Relaxed structures: GdCoSi3

In GdCoSi3, a fraction x of the Si atoms was replaced by Pb. Every composition used one cell of 10 atoms with 6 of these sites, and the atoms and the lattice relaxed.

GdCoSi3 (Fmm2), spin-polarized, relaxed in PBEsol:
{"group": "Fmm2", "cell": {"a": 5.696, "b": 5.699, "c": 9.465}, "sites": [["Co", "4a", 0, 0, 0.6584], ["Gd", "4a", 0, 0, 0.0013], ["Si", "4a", 0, 0, 0.4268], ["Si", "8b", 0.25, 0.25, 0.2592]]}

GdCoSi3 (Fmm2), spin-polarized, relaxed in r2SCAN:
{"group": "Fmm2", "cell": {"a": 5.728, "b": 5.733, "c": 9.514}, "sites": [["Co", "4a", 0, 0, 0.3415], ["Gd", "4a", 0, 0, 0.9989], ["Si", "4a", 0, 0, 0.5737], ["Si", "8b", 0.25, 0.25, 0.2406]]}

GdCoSi3 (Fmm2), spin-polarized, relaxed in HSE06:
{"group": "Fmm2", "cell": {"a": 5.714, "b": 5.724, "c": 9.479}, "sites": [["Co", "4a", 0, 0, 0.3405], ["Gd", "4a", 0, 0, 0.9993], ["Si", "4a", 0, 0, 0.5724], ["Si", "8b", 0.25, 0.25, 0.2415]]}

GdCoPbSi2 (Fmm2), spin-polarized, relaxed in PBEsol:
{"group": "Fmm2", "cell": {"a": 6.045, "b": 6.046, "c": 10.068}, "sites": [["Co", "4a", 0, 0, 0.68], ["Gd", "4a", 0, 0, 0.9994], ["Pb", "4a", 0, 0, 0.4325], ["Si", "8b", 0.25, 0.25, 0.2464]]}

GdCoPb2Si (Fmm2), spin-polarized, relaxed in PBEsol:
{"group": "Fmm2", "cell": {"a": 6.469, "b": 6.478, "c": 10.32}, "sites": [["Co", "4a", 0, 0, 0.6483], ["Gd", "4a", 0, 0, 0.9958], ["Pb", "8b", 0.25, 0.25, 0.2584], ["Si", "4a", 0, 0, 0.4439]]}

GdCoPb2Si (Fmm2), spin-polarized, relaxed in r2SCAN:
{"group": "Fmm2", "cell": {"a": 6.517, "b": 6.524, "c": 10.416}, "sites": [["Co", "4a", 0, 0, 0.6487], ["Gd", "4a", 0, 0, 0.9938], ["Pb", "8b", 0.25, 0.25, 0.2582], ["Si", "4a", 0, 0, 0.4459]]}

GdCoPb3 (Fmm2), spin-polarized, relaxed in PBEsol:
{"group": "Fmm2", "cell": {"a": 6.834, "b": 6.838, "c": 10.689}, "sites": [["Co", "4a", 0, 0, 0.682], ["Gd", "4a", 0, 0, 0.977], ["Pb", "4a", 0, 0, 0.4502], ["Pb", "8b", 0.25, 0.25, 0.2478]]}
